Relaxed structures: ScInO3

In ScInO3, a fraction x of the In atoms was replaced by Ga. Every composition used one cell of 10 atoms with 2 of these sites, and the atoms and the lattice relaxed.

ScInO3 (R32), relaxed in TPSS (VASP):
{"group": "R32", "cell": {"a": 5.456, "c": 14.554}, "sites": [["In", "6c", 0, 0, 0.1065], ["O", "9d", 0, 0.6928, 0], ["O", "9e", 0, 0.2876, 0.5], ["Sc", "6c", 0, 0, 0.394]]}

Sc2InGaO6 (R3), relaxed in r2SCAN (VASP):
{"group": "R3", "cell": {"a": 5.287, "c": 14.231}, "sites": [["Ga", "3a", 0, 0, 0.8987], ["In", "3a", 0, 0, 0.1113], ["O", "9b", 0.0101, 0.7087, 0.9957], ["O", "9b", 0.0156, 0.3805, 0.1677], ["Sc", "3a", 0, 0, 0.3936], ["Sc", "3a", 0, 0, 0.606]]}

Sc2InGaO6 (R3), relaxed in TPSS (VASP):
{"group": "R3", "cell": {"a": 5.315, "c": 14.259}, "sites": [["Ga", "3a", 0, 0, 0.8983], ["In", "3a", 0, 0, 0.1115], ["O", "9b", 0.0102, 0.7086, 0.9957], ["O", "9b", 0.0169, 0.3834, 0.1677], ["Sc", "3a", 0, 0, 0.3936], ["Sc", "3a", 0, 0, 0.6066]]}

ScGaO3 (R32), relaxed in TPSS (VASP):
{"group": "R32", "cell": {"a": 5.191, "c": 14.001}, "sites": [["Ga", "6c", 0, 0, 0.105], ["O", "9d", 0, 0.7114, 0], ["O", "9e", 0, 0.3155, 0.5], ["Sc", "6c", 0, 0, 0.3937]]}
